Relaxed structures: Pt3PdSi2

In Pt3PdSi2, every Pd atom was replaced by Ge or Ir. Each began in the structure of Pt3PdSi2, and the atoms and the lattice relaxed within its symmetry.

Pt3PdSi2 (C222), relaxed in PBEsol (our DFT code):
{"group": "C222", "cell": {"a": 5.572, "b": 5.891, "c": 5.565}, "sites": [["Pd", "2c", 0, 0.5, 0.5], ["Pt", "2a", 0, 0, 0], ["Pt", "2b", 0, 0.5, 0], ["Pt", "2d", 0, 0, 0.5], ["Si", "4k", 0.25, 0.25, 0.7506]]}

Pt3PdSi2 (C222), relaxed in AM05 (VASP):
{"group": "C222", "cell": {"a": 5.565, "b": 5.877, "c": 5.557}, "sites": [["Pd", "2c", 0, 0.5, 0.5], ["Pt", "2a", 0, 0, 0], ["Pt", "2b", 0, 0.5, 0], ["Pt", "2d", 0, 0, 0.5], ["Si", "4k", 0.25, 0.25, 0.7507]]}

Pt3PdSi2 (C222), relaxed in OFR2 (VASP):
{"group": "C222", "cell": {"a": 5.575, "b": 5.911, "c": 5.568}, "sites": [["Pd", "2c", 0, 0.5, 0.5], ["Pt", "2a", 0, 0, 0], ["Pt", "2b", 0, 0.5, 0], ["Pt", "2d", 0, 0, 0.5], ["Si", "4k", 0.25, 0.25, 0.7509]]}

Pt3PdSi2 (C222), relaxed in HSE06 (our DFT code):
{"group": "C222", "cell": {"a": 5.551, "b": 5.969, "c": 5.547}, "sites": [["Pd", "2c", 0, 0.5, 0.5], ["Pt", "2a", 0, 0, 0], ["Pt", "2b", 0, 0.5, 0], ["Pt", "2d", 0, 0, 0.5], ["Si", "4k", 0.25, 0.25, 0.7525]]}

Pt3PdSi2 (C222), relaxed in HSE12s (our DFT code):
{"group": "C222", "cell": {"a": 5.539, "b": 5.961, "c": 5.534}, "sites": [["Pd", "2c", 0, 0.5, 0.5], ["Pt", "2a", 0, 0, 0], ["Pt", "2b", 0, 0.5, 0], ["Pt", "2d", 0, 0, 0.5], ["Si", "4k", 0.25, 0.25, 0.7527]]}

Pt3IrSi2 (P-4m2), relaxed in AM05 (VASP):
{"group": "P-4m2", "cell": {"a": 3.983, "c": 5.644}, "sites": [["Ir", "1c", 0.5, 0.5, 0.5], ["Pt", "1a", 0, 0, 0], ["Pt", "1b", 0.5, 0.5, 0], ["Pt", "1d", 0, 0, 0.5], ["Si", "2g", 0, 0.5, 0.7419]]}

Pt3IrSi2 (P-4m2), relaxed in r2SCAN (our DFT code):
{"group": "P-4m2", "cell": {"a": 4.001, "c": 5.671}, "sites": [["Ir", "1c", 0.5, 0.5, 0.5], ["Pt", "1a", 0, 0, 0], ["Pt", "1b", 0.5, 0.5, 0], ["Pt", "1d", 0, 0, 0.5], ["Si", "2g", 0, 0.5, 0.741]]}

Pt3IrSi2 (P-4m2), relaxed in OFR2 (VASP):
{"group": "P-4m2", "cell": {"a": 3.995, "c": 5.662}, "sites": [["Ir", "1c", 0.5, 0.5, 0.5], ["Pt", "1a", 0, 0, 0], ["Pt", "1b", 0.5, 0.5, 0], ["Pt", "1d", 0, 0, 0.5], ["Si", "2g", 0, 0.5, 0.7416]]}

Pt3IrSi2 (P-4m2), relaxed in HSE06 (our DFT code):
{"group": "P-4m2", "cell": {"a": 3.99, "c": 5.652}, "sites": [["Ir", "1c", 0.5, 0.5, 0.5], ["Pt", "1a", 0, 0, 0], ["Pt", "1b", 0.5, 0.5, 0], ["Pt", "1d", 0, 0, 0.5], ["Si", "2g", 0, 0.5, 0.7401]]}

Pt3IrSi2 (P-4m2), relaxed in HSE12s (our DFT code):
{"group": "P-4m2", "cell": {"a": 3.98, "c": 5.639}, "sites": [["Ir", "1c", 0.5, 0.5, 0.5], ["Pt", "1a", 0, 0, 0], ["Pt", "1b", 0.5, 0.5, 0], ["Pt", "1d", 0, 0, 0.5], ["Si", "2g", 0, 0.5, 0.7398]]}

Pt3GeSi2 (C222), held on the lattice of Pt3PdSi2, relaxed in PBEsol (our DFT code):
{"group": "C222", "cell": {"a": 5.572, "b": 5.891, "c": 5.565}, "sites": [["Ge", "2c", 0, 0.5, 0.5], ["Pt", "2a", 0, 0, 0], ["Pt", "2b", 0, 0.5, 0], ["Pt", "2d", 0, 0, 0.5], ["Si", "4k", 0.25, 0.25, 0.7602]]}

Pt3GeSi2 (C222), held on the lattice of Pt3PdSi2, relaxed in AM05 (VASP):
{"group": "C222", "cell": {"a": 5.565, "b": 5.877, "c": 5.557}, "sites": [["Ge", "2c", 0, 0.5, 0.5], ["Pt", "2a", 0, 0, 0], ["Pt", "2b", 0, 0.5, 0], ["Pt", "2d", 0, 0, 0.5], ["Si", "4k", 0.25, 0.25, 0.7605]]}

Pt3GeSi2 (C222), held on the lattice of Pt3PdSi2, relaxed in r2SCAN (our DFT code):
{"group": "C222", "cell": {"a": 5.59, "b": 5.922, "c": 5.582}, "sites": [["Ge", "2c", 0, 0.5, 0.5], ["Pt", "2a", 0, 0, 0], ["Pt", "2b", 0, 0.5, 0], ["Pt", "2d", 0, 0, 0.5], ["Si", "4k", 0.25, 0.25, 0.7601]]}

Pt3GeSi2 (C222), held on the lattice of Pt3PdSi2, relaxed in OFR2 (VASP):
{"group": "C222", "cell": {"a": 5.576, "b": 5.911, "c": 5.568}, "sites": [["Ge", "2c", 0, 0.5, 0.5], ["Pt", "2a", 0, 0, 0], ["Pt", "2b", 0, 0.5, 0], ["Pt", "2d", 0, 0, 0.5], ["Si", "4k", 0.25, 0.25, 0.7599]]}

Pt3GeSi2 (C222), held on the lattice of Pt3PdSi2, relaxed in HSE06 (our DFT code):
{"group": "C222", "cell": {"a": 5.551, "b": 5.969, "c": 5.547}, "sites": [["Ge", "2c", 0, 0.5, 0.5], ["Pt", "2a", 0, 0, 0], ["Pt", "2b", 0, 0.5, 0], ["Pt", "2d", 0, 0, 0.5], ["Si", "4k", 0.25, 0.25, 0.7621]]}

Pt3GeSi2 (C222), held on the lattice of Pt3PdSi2, relaxed in HSE12s (our DFT code):
{"group": "C222", "cell": {"a": 5.54, "b": 5.961, "c": 5.534}, "sites": [["Ge", "2c", 0, 0.5, 0.5], ["Pt", "2a", 0, 0, 0], ["Pt", "2b", 0, 0.5, 0], ["Pt", "2d", 0, 0, 0.5], ["Si", "4k", 0.25, 0.25, 0.7623]]}
